Crystal record: Ti2TaCu6Pt3 (Pmm2)

This crystal was modelled from Ti2TaCo6Pt3 (Pmm2; itself made from TiCo3 by substitution) by replacing Co by Cu.

Method
Structure relaxed by LDA in a DFT program. Relaxed separately: the machine-learned potential PET-OMat-S and r2SCAN.

Computing times, on virtual CPUs of a shared Intel Xeon (Granite Rapids) server
Method | k-points | One run
LDA | 9×8×3 | 2.6 min on 2 CPUs
r2SCAN | 9×8×3 | 2.8 min on 2 CPUs
PET-OMat-S | n/a | under 1 s on 1 CPU
One run is the wall time to compute the 12-atom cell from scratch, at fixed geometry with those k-points, plus any analysis of its bands, orbitals and charges, which differs between methods.

The density of states is a broadened average over interpolated bands, and can be 20% or more from the value at the Fermi level itself.

Structure
The crystal is orthorhombic (Pmm2). Its primitive cell in POSCAR format:
Ti2TaCu6Pt3
1.0
3.911 0 0
0 3.821 0
0 0 10.6464
Ti Cu Ta Pt
2 6 1 3
Direct
0 0 0.9937
0 0 0.6659
0.5 0.5 0.9937
0.5 0.5 0.3462
0.5 0 0.5056
0 0.5 0.5054
0.5 0.5 0.6599
0.5 0 0.8276
0 0 0.3424
0.5 0 0.1662
0 0.5 0.1661
0 0.5 0.8271

Properties
Property | LDA | PET-OMat-S | r2SCAN
Formation energy (eV/atom) | −0.182 | −0.180 | −0.197
Volume per atom (Å³) | 13.26 | 14.14 | 13.86
Bulk modulus (GPa) | n/a | 162 | n/a
Density of states within 0.4 eV of E_F (states/eV per atom) | 1.06 | n/a | 1.00

It has no band gap in LDA.

Stability
At 0 K, PET-OMat-S finds no imaginary vibration in a supercell of 48 atoms.